Relaxed structures: Ti6W5Al

A uniaxial stress strained Ti6W5Al along [100]. Positive strain is tensile. Indices refer to the conventional cell of the ordered crystal (Immm). On the cubic axes of the simpler crystal in which Al and W aren't told apart, [100] is of the type <110>. The atoms and the rest of the lattice relaxed, so that the only stress is the imposed one.

Ti6W5Al (Immm), -3% uniaxial strain along [100], relaxed in r2SCAN (VASP):
{"group": "Immm", "cell": {"a": 4.411, "b": 6.413, "c": 13.48}, "sites": [["Al", "2c", 0, 0, 0.5], ["Ti", "4g", 0, 0.2384, 0], ["Ti", "8l", 0, 0.2555, 0.3288], ["W", "2b", 0, 0.5, 0.5], ["W", "4i", 0, 0, 0.1659], ["W", "4j", 0, 0.5, 0.1657]]}

Ti6W5Al (Immm), -3% uniaxial strain along [100], relaxed in PBEsol (VASP):
{"group": "Immm", "cell": {"a": 4.361, "b": 6.36, "c": 13.382}, "sites": [["Al", "2c", 0, 0, 0.5], ["Ti", "4g", 0, 0.238, 0], ["Ti", "8l", 0, 0.2551, 0.3293], ["W", "2b", 0, 0.5, 0.5], ["W", "4i", 0, 0, 0.1664], ["W", "4j", 0, 0.5, 0.1645]]}

Ti6W5Al (Immm), -1.5% uniaxial strain along [100], relaxed in r2SCAN (VASP):
{"group": "Immm", "cell": {"a": 4.479, "b": 6.364, "c": 13.422}, "sites": [["Al", "2c", 0, 0, 0.5], ["Ti", "4g", 0, 0.2388, 0], ["Ti", "8l", 0, 0.2564, 0.3283], ["W", "2b", 0, 0.5, 0.5], ["W", "4i", 0, 0, 0.1655], ["W", "4j", 0, 0.5, 0.1666]]}

Ti6W5Al (Immm), -1.5% uniaxial strain along [100], relaxed in PBEsol (VASP):
{"group": "Immm", "cell": {"a": 4.428, "b": 6.314, "c": 13.322}, "sites": [["Al", "2c", 0, 0, 0.5], ["Ti", "4g", 0, 0.2385, 0], ["Ti", "8l", 0, 0.2559, 0.3289], ["W", "2b", 0, 0.5, 0.5], ["W", "4i", 0, 0, 0.1661], ["W", "4j", 0, 0.5, 0.1655]]}

Ti6W5Al (Immm), +1.5% uniaxial strain along [100], relaxed in r2SCAN (VASP):
{"group": "Immm", "cell": {"a": 4.615, "b": 6.285, "c": 13.318}, "sites": [["Al", "2c", 0, 0, 0.5], ["Ti", "4g", 0, 0.2394, 0], ["Ti", "8l", 0, 0.2577, 0.328], ["W", "2b", 0, 0.5, 0.5], ["W", "4i", 0, 0, 0.166], ["W", "4j", 0, 0.5, 0.1669]]}

Ti6W5Al (Immm), +1.5% uniaxial strain along [100], relaxed in PBEsol (VASP):
{"group": "Immm", "cell": {"a": 4.563, "b": 6.231, "c": 13.223}, "sites": [["Al", "2c", 0, 0, 0.5], ["Ti", "4g", 0, 0.2393, 0], ["Ti", "8l", 0, 0.2571, 0.3284], ["W", "2b", 0, 0.5, 0.5], ["W", "4i", 0, 0, 0.1661], ["W", "4j", 0, 0.5, 0.1667]]}

Ti6W5Al (Immm), +3% uniaxial strain along [100], relaxed in r2SCAN (VASP):
{"group": "Immm", "cell": {"a": 4.683, "b": 6.245, "c": 13.282}, "sites": [["Al", "2c", 0, 0, 0.5], ["Ti", "4g", 0, 0.2397, 0], ["Ti", "8l", 0, 0.2581, 0.3281], ["W", "2b", 0, 0.5, 0.5], ["W", "4i", 0, 0, 0.1661], ["W", "4j", 0, 0.5, 0.1668]]}

Ti6W5Al (Immm), +3% uniaxial strain along [100], relaxed in PBEsol (VASP):
{"group": "Immm", "cell": {"a": 4.631, "b": 6.193, "c": 13.183}, "sites": [["Al", "2c", 0, 0, 0.5], ["Ti", "4g", 0, 0.2398, 0], ["Ti", "8l", 0, 0.2575, 0.3284], ["W", "2b", 0, 0.5, 0.5], ["W", "4i", 0, 0, 0.1663], ["W", "4j", 0, 0.5, 0.1668]]}

Ti6W5Al (Immm), +3% uniaxial strain along [100], other dimensions held, relaxed in r2SCAN (VASP):
{"group": "Immm", "cell": {"a": 4.683, "b": 6.321, "c": 13.365}, "sites": [["Al", "2c", 0, 0, 0.5], ["Ti", "4g", 0, 0.2388, 0], ["Ti", "8l", 0, 0.2585, 0.3277], ["W", "2b", 0, 0.5, 0.5], ["W", "4i", 0, 0, 0.1661], ["W", "4j", 0, 0.5, 0.1672]]}

Ti6W5Al (Immm), +3% uniaxial strain along [100], other dimensions held, relaxed in PBEsol (VASP):
{"group": "Immm", "cell": {"a": 4.631, "b": 6.269, "c": 13.272}, "sites": [["Al", "2c", 0, 0, 0.5], ["Ti", "4g", 0, 0.2387, 0], ["Ti", "8l", 0, 0.2579, 0.328], ["W", "2b", 0, 0.5, 0.5], ["W", "4i", 0, 0, 0.1661], ["W", "4j", 0, 0.5, 0.1671]]}
